Relaxed structures: InNaO

In InNaO, every Na atom was replaced by Li, Au or Hg. Each began in the structure of InNaO, and the atoms and the lattice relaxed within its symmetry.

InAuO (P4/mmm), unstable to distortion according to a learned potential, relaxed in PBEsol (VASP):
{"group": "P4/mmm", "cell": {"a": 3.335, "c": 4.613}, "sites": [["Au", "1d", 0.5, 0.5, 0.5], ["In", "1a", 0, 0, 0], ["O", "1b", 0, 0, 0.5]]}

InHgO (P4/mmm), held on the lattice of InNaO, relaxed in PBEsol (VASP):
{"group": "P4/mmm", "cell": {"a": 3.348, "c": 4.446}, "sites": [["Hg", "1d", 0.5, 0.5, 0.5], ["In", "1a", 0, 0, 0], ["O", "1b", 0, 0, 0.5]]}
